Computed properties of MgSn2P2 (Cmc21)

This crystal was modelled from MgSn2Sb2 (Cmc21) by replacing Sb by P.

How was it computed?
PBEsol: plane-wave DFT, gave the structure
MACE-MPA-0: machine-learned potential, relaxed for itself
r2SCAN: meta-GGA DFT, relaxed for itself

Computing times, on virtual CPUs of a shared AMD EPYC server
Method | k-points | One run
PBEsol | 6×5×6 | 84 s on 1 CPU
r2SCAN | 6×5×6 | 45 s on 1 CPU
HSE06 | 6×5×6 | 1.7 min on 6 CPUs
MACE-MPA-0 | n/a | under 1 s on 1 CPU
One run is the wall time to compute the 10-atom cell from scratch, at fixed geometry with those k-points, plus any analysis of its bands, orbitals and charges, which differs between methods.

An atom moved by 1.5 Å as the cell relaxed, so its bonds may not be those that it was built with. The cell's proportions changed by 56% as it relaxed. The formation energy's elemental references include orthorhombic P.

Where are the atoms?
The crystal is orthorhombic (Cmc21). Its primitive cell in POSCAR format:
MgSn2P2
1.0
4.0109 0 0
0 0 8.5632
2.0055 -6.9402 0
Mg Sn P
2 4 4
Direct
0.0994 0.4694 0.8011
0.9006 0.9694 0.1989
0.3335 0.6271 0.333
0.6665 0.1271 0.667
0.3998 0.2979 0.2004
0.6002 0.7979 0.7996
0.0105 0.2137 0.979
0.9895 0.7137 0.021
0.2934 0.0473 0.4132
0.7066 0.5473 0.5868

What does the calculation predict?
Band gap (eV): PBEsol gives 0.00, r2SCAN gives 0.51
Formation energy (eV/atom): PBEsol gives −0.193, MACE-MPA-0 gives −0.179, r2SCAN gives −0.214
Volume per atom (Å³): PBEsol gives 23.84, MACE-MPA-0 gives 25.43, r2SCAN gives 25.10
Bulk modulus (GPa): PBEsol gives 43, MACE-MPA-0 gives 31, r2SCAN gives 31
Harmonic-mean hole mass (m_e): r2SCAN gives 0.30

It has no band gap in PBEsol.

What is known of its stability?
At 0 K, PBEsol finds no imaginary vibration at the zone centre.